Relaxed structures: LaSi

In LaSi, every La atom was replaced by Sr, Zr or Hf. Each began in the structure of LaSi, and the atoms and the lattice relaxed within its symmetry.

SrSi (Pnma), relaxed in r2SCAN (VASP):
{"group": "Pnma", "cell": {"a": 8.913, "b": 4.045, "c": 6.12}, "sites": [["Si", "4c", 0.0324, 0.25, 0.6065], ["Sr", "4c", 0.1809, 0.25, 0.1082]]}

SrSi (Pnma), relaxed in PBEsol (Quantum ESPRESSO):
{"group": "Pnma", "cell": {"a": 8.769, "b": 4.001, "c": 6.069}, "sites": [["Si", "4c", 0.031, 0.25, 0.6088], ["Sr", "4c", 0.1804, 0.25, 0.1075]]}
